Relaxed structures: Mg2ZnCdO4

The Mg and Zn atoms of Mg2ZnCdO4 were arranged in different patterns on the sites that they share. All patterns used one cell of 16 atoms with 6 of these sites, and the atoms and the lattice relaxed.

Mg2ZnCdO4 (started in C2/m), relaxed in vdW-DF2 (VASP):
{"group": "P-1", "cell": {"a": 3.153, "b": 5.502, "c": 5.509, "alpha": 99.29, "beta": 90.0, "gamma": 106.64}, "sites": [["Cd", "1b", 0, 0, 0.5], ["Mg", "2i", 0.2484, 0.4971, 0.2459], ["O", "2i", 0.1324, 0.2644, 0.891], ["O", "2i", 0.3583, 0.7165, 0.632], ["Zn", "1d", 0.5, 0, 0]]}

Mg2ZnCdO4 (P1), Cm order, relaxed in r2SCAN (VASP):
16
Lattice="-5.1142 1.5341 0.0011 -0.0007 6.1339 0.0006 0.94 -3.0676 -5.3222" pbc="T T T"
Mg -4.161 0 -5.32
Mg -4.161 3.067 -5.319
O -0.431 -0.001 -4.761
O -0.431 3.066 -4.761
Zn -1.839 -1.532 -4.025
Zn -1.84 1.535 -4.024
O -3.109 0 -3.396
O -3.11 3.067 -3.396
Cd 0.435 0 -2.668
Cd 0.435 3.067 -2.667
O -1.073 1.533 -1.869
O -1.073 4.6 -1.868
Mg -2.338 3.067 -1.305
Mg -2.338 6.134 -1.304
O -3.713 1.534 -0.602
O -3.713 4.601 -0.601

Mg2ZnCdO4 (started in P1), Cm order, relaxed in PBEsol (GPAW):
{"group": "Cm", "cell": {"a": 10.23, "b": 3.069, "c": 5.382, "beta": 100.04}, "sites": [["Cd", "2a", 0.0034, 0, 0.5012], ["Mg", "2a", 0.2521, 0, 0.2472], ["Mg", "2a", 0.4982, 0, 0.9987], ["O", "2a", 0.125, 0, 0.8929], ["O", "2a", 0.1366, 0.5, 0.3544], ["O", "2a", 0.363, 0, 0.6374], ["O", "2a", 0.3734, 0.5, 0.1134], ["Zn", "2a", 0.2485, 0.5, 0.7548]]}

Mg2ZnCdO4 (P-1), relaxed in PBEsol (GPAW):
{"group": "P-1", "cell": {"a": 5.342, "b": 6.133, "c": 6.195, "alpha": 119.65, "beta": 90.26, "gamma": 106.64}, "sites": [["Cd", "2i", 0.0042, 0.7533, 0.5016], ["Mg", "2i", 0.0055, 0.2521, 0.0006], ["Mg", "2i", 0.4952, 0.7502, 0.7529], ["O", "2i", 0.2503, 0.5083, 0.8877], ["O", "2i", 0.2529, 0.0069, 0.8928], ["O", "2i", 0.2724, 0.9971, 0.3562], ["O", "2i", 0.2751, 0.4984, 0.3623], ["Zn", "2i", 0.4969, 0.2514, 0.754]]}

Mg2ZnCdO4 (P1), P1 order, relaxed in PBEsol (GPAW):
16
Lattice="-5.1259 1.5334 -0.0026 -0.0006 6.1312 -0.0044 0.9395 -3.0619 -5.2875" pbc="T T T"
Mg -4.165 0.008 -5.285
O -0.465 -0.014 -4.714
O -0.467 3.092 -4.721
Mg -1.851 -1.532 -3.983
Zn -1.839 1.532 -3.99
O -3.126 -0.005 -3.373
O -3.107 3.068 -3.361
Cd 0.444 3.059 -2.655
Cd 0.463 0.006 -2.644
O -1.059 1.53 -1.877
O -1.09 4.603 -1.94
Mg -2.332 3.068 -1.308
Mg -2.357 6.132 -1.309
O -3.701 1.546 -0.581
O -3.712 4.591 -0.605
Zn -0.005 4.601 -0.006

Mg2ZnCdO4 (P1), P1 order, relaxed in vdW-DF2 (VASP):
16
Lattice="-5.2628 1.5704 -0.0185 0.0004 6.2829 -0.0036 0.9476 -3.1383 -5.4666" pbc="T T T"
O -0.487 -0.033 -4.888
O -0.496 3.193 -4.892
Zn -1.939 1.567 -4.165
Mg -1.932 -1.569 -4.133
O -3.216 -0.015 -3.52
O -3.162 3.15 -3.451
Cd 0.464 0.009 -2.734
Cd 0.439 3.132 -2.749
O -1.161 4.724 -2.019
O -1.086 1.564 -1.876
Mg -2.379 3.137 -1.353
Mg -2.4 6.289 -1.344
O -3.803 4.693 -0.652
O -3.785 1.587 -0.602
Mg -5.246 3.141 -0.022
Zn -0.014 4.72 -0.023
